Relaxed structures: Pb8S7Se

Biaxial strain was applied to Pb8S7Se in the (001) plane. Positive strain is tensile. Indices refer to the conventional cell of the ordered crystal (P2/m). On the cubic axes of the simpler crystal in which S and Se aren't told apart, (001) is of the type {111}. The atoms and the rest of the lattice relaxed, so that the only stress is the imposed one.

Pb8S7Se (P2/m), relaxed in r2SCAN (VASP):
{"group": "P2/m", "cell": {"a": 7.35, "b": 4.243, "c": 14.073, "beta": 100.01}, "sites": [["Pb", "2m", 0.1248, 0, 0.3767], ["Pb", "2m", 0.3718, 0, 0.1299], ["Pb", "2n", 0.1193, 0.5, 0.873], ["Pb", "2n", 0.3739, 0.5, 0.6244], ["S", "1a", 0, 0, 0], ["S", "1f", 0, 0.5, 0.5], ["S", "1g", 0.5, 0, 0.5], ["S", "2m", 0.2495, 0, 0.7494], ["S", "2n", 0.2511, 0.5, 0.2539], ["Se", "1e", 0.5, 0.5, 0]]}

Pb8S7Se (P2/m), relaxed in PBEsol (VASP):
{"group": "P2/m", "cell": {"a": 7.262, "b": 4.192, "c": 13.903, "beta": 100.01}, "sites": [["Pb", "2m", 0.1246, 0, 0.3767], ["Pb", "2m", 0.3714, 0, 0.1301], ["Pb", "2n", 0.119, 0.5, 0.8729], ["Pb", "2n", 0.3737, 0.5, 0.6244], ["S", "1a", 0, 0, 0], ["S", "1f", 0, 0.5, 0.5], ["S", "1g", 0.5, 0, 0.5], ["S", "2m", 0.2496, 0, 0.7495], ["S", "2n", 0.2511, 0.5, 0.2541], ["Se", "1e", 0.5, 0.5, 0]]}

Pb8S7Se (P2/m), -1.5% biaxial strain in the (001) plane, relaxed in r2SCAN (VASP):
{"group": "P2/m", "cell": {"a": 7.24, "b": 4.18, "c": 14.276, "beta": 99.71}, "sites": [["Pb", "2m", 0.1248, 0, 0.3767], ["Pb", "2m", 0.3719, 0, 0.1301], ["Pb", "2n", 0.1193, 0.5, 0.8733], ["Pb", "2n", 0.3739, 0.5, 0.6245], ["S", "1a", 0, 0, 0], ["S", "1f", 0, 0.5, 0.5], ["S", "1g", 0.5, 0, 0.5], ["S", "2m", 0.2498, 0, 0.7497], ["S", "2n", 0.2514, 0.5, 0.2541], ["Se", "1e", 0.5, 0.5, 0]]}

Pb8S7Se (P2/m), -1.5% biaxial strain in the (001) plane, relaxed in PBEsol (VASP):
{"group": "P2/m", "cell": {"a": 7.154, "b": 4.129, "c": 14.121, "beta": 99.7}, "sites": [["Pb", "2m", 0.1246, 0, 0.3767], ["Pb", "2m", 0.3715, 0, 0.1302], ["Pb", "2n", 0.1189, 0.5, 0.8731], ["Pb", "2n", 0.3737, 0.5, 0.6244], ["S", "1a", 0, 0, 0], ["S", "1f", 0, 0.5, 0.5], ["S", "1g", 0.5, 0, 0.5], ["S", "2m", 0.2497, 0, 0.7497], ["S", "2n", 0.2513, 0.5, 0.2543], ["Se", "1e", 0.5, 0.5, 0]]}

Pb8S7Se (P2/m), -0.75% biaxial strain in the (001) plane, relaxed in r2SCAN (VASP):
{"group": "P2/m", "cell": {"a": 7.295, "b": 4.212, "c": 14.174, "beta": 99.86}, "sites": [["Pb", "2m", 0.1248, 0, 0.3767], ["Pb", "2m", 0.3719, 0, 0.13], ["Pb", "2n", 0.1193, 0.5, 0.8731], ["Pb", "2n", 0.3739, 0.5, 0.6245], ["S", "1a", 0, 0, 0], ["S", "1f", 0, 0.5, 0.5], ["S", "1g", 0.5, 0, 0.5], ["S", "2m", 0.2497, 0, 0.7495], ["S", "2n", 0.2513, 0.5, 0.254], ["Se", "1e", 0.5, 0.5, 0]]}

Pb8S7Se (P2/m), -0.75% biaxial strain in the (001) plane, relaxed in PBEsol (VASP):
{"group": "P2/m", "cell": {"a": 7.208, "b": 4.161, "c": 14.009, "beta": 99.85}, "sites": [["Pb", "2m", 0.1246, 0, 0.3767], ["Pb", "2m", 0.3715, 0, 0.1301], ["Pb", "2n", 0.119, 0.5, 0.873], ["Pb", "2n", 0.3737, 0.5, 0.6244], ["S", "1a", 0, 0, 0], ["S", "1f", 0, 0.5, 0.5], ["S", "1g", 0.5, 0, 0.5], ["S", "2m", 0.2497, 0, 0.7496], ["S", "2n", 0.2513, 0.5, 0.2542], ["Se", "1e", 0.5, 0.5, 0]]}

Pb8S7Se (P2/m), +0.75% biaxial strain in the (001) plane, relaxed in r2SCAN (VASP):
{"group": "P2/m", "cell": {"a": 7.405, "b": 4.275, "c": 13.968, "beta": 100.17}, "sites": [["Pb", "2m", 0.1247, 0, 0.3767], ["Pb", "2m", 0.3716, 0, 0.1298], ["Pb", "2n", 0.1194, 0.5, 0.8729], ["Pb", "2n", 0.3739, 0.5, 0.6244], ["S", "1a", 0, 0, 0], ["S", "1f", 0, 0.5, 0.5], ["S", "1g", 0.5, 0, 0.5], ["S", "2m", 0.2494, 0, 0.7493], ["S", "2n", 0.251, 0.5, 0.2538], ["Se", "1e", 0.5, 0.5, 0]]}

Pb8S7Se (P2/m), +0.75% biaxial strain in the (001) plane, relaxed in PBEsol (VASP):
{"group": "P2/m", "cell": {"a": 7.317, "b": 4.223, "c": 13.796, "beta": 100.16}, "sites": [["Pb", "2m", 0.1246, 0, 0.3767], ["Pb", "2m", 0.3714, 0, 0.13], ["Pb", "2n", 0.119, 0.5, 0.8728], ["Pb", "2n", 0.3737, 0.5, 0.6243], ["S", "1a", 0, 0, 0], ["S", "1f", 0, 0.5, 0.5], ["S", "1g", 0.5, 0, 0.5], ["S", "2m", 0.2495, 0, 0.7494], ["S", "2n", 0.251, 0.5, 0.2541], ["Se", "1e", 0.5, 0.5, 0]]}

Pb8S7Se (P2/m), +1.5% biaxial strain in the (001) plane, relaxed in r2SCAN (VASP):
{"group": "P2/m", "cell": {"a": 7.461, "b": 4.307, "c": 13.865, "beta": 100.32}, "sites": [["Pb", "2m", 0.1247, 0, 0.3767], ["Pb", "2m", 0.3715, 0, 0.1297], ["Pb", "2n", 0.1193, 0.5, 0.8727], ["Pb", "2n", 0.3739, 0.5, 0.6244], ["S", "1a", 0, 0, 0], ["S", "1f", 0, 0.5, 0.5], ["S", "1g", 0.5, 0, 0.5], ["S", "2m", 0.2493, 0, 0.7491], ["S", "2n", 0.2508, 0.5, 0.2537], ["Se", "1e", 0.5, 0.5, 0]]}

Pb8S7Se (P2/m), +1.5% biaxial strain in the (001) plane, relaxed in PBEsol (VASP):
{"group": "P2/m", "cell": {"a": 7.371, "b": 4.255, "c": 13.684, "beta": 100.32}, "sites": [["Pb", "2m", 0.1246, 0, 0.3767], ["Pb", "2m", 0.3713, 0, 0.13], ["Pb", "2n", 0.119, 0.5, 0.8726], ["Pb", "2n", 0.3737, 0.5, 0.6243], ["S", "1a", 0, 0, 0], ["S", "1f", 0, 0.5, 0.5], ["S", "1g", 0.5, 0, 0.5], ["S", "2m", 0.2494, 0, 0.7493], ["S", "2n", 0.2509, 0.5, 0.254], ["Se", "1e", 0.5, 0.5, 0]]}

Pb8S7Se (P2/m), +1.5% biaxial strain in the (001) plane, other dimensions held, relaxed in r2SCAN (VASP):
{"group": "P2/m", "cell": {"a": 7.461, "b": 4.307, "c": 14.077, "beta": 100.16}, "sites": [["Pb", "2m", 0.1248, 0, 0.3767], ["Pb", "2m", 0.3717, 0, 0.1298], ["Pb", "2n", 0.1194, 0.5, 0.8729], ["Pb", "2n", 0.3739, 0.5, 0.6244], ["S", "1a", 0, 0, 0], ["S", "1f", 0, 0.5, 0.5], ["S", "1g", 0.5, 0, 0.5], ["S", "2m", 0.2494, 0, 0.7492], ["S", "2n", 0.2509, 0.5, 0.2537], ["Se", "1e", 0.5, 0.5, 0]]}

Pb8S7Se (P2/m), +1.5% biaxial strain in the (001) plane, other dimensions held, relaxed in PBEsol (VASP):
{"group": "P2/m", "cell": {"a": 7.371, "b": 4.255, "c": 13.909, "beta": 100.15}, "sites": [["Pb", "2m", 0.1247, 0, 0.3767], ["Pb", "2m", 0.3715, 0, 0.13], ["Pb", "2n", 0.1191, 0.5, 0.8728], ["Pb", "2n", 0.3738, 0.5, 0.6244], ["S", "1a", 0, 0, 0], ["S", "1f", 0, 0.5, 0.5], ["S", "1g", 0.5, 0, 0.5], ["S", "2m", 0.2494, 0, 0.7493], ["S", "2n", 0.251, 0.5, 0.2539], ["Se", "1e", 0.5, 0.5, 0]]}
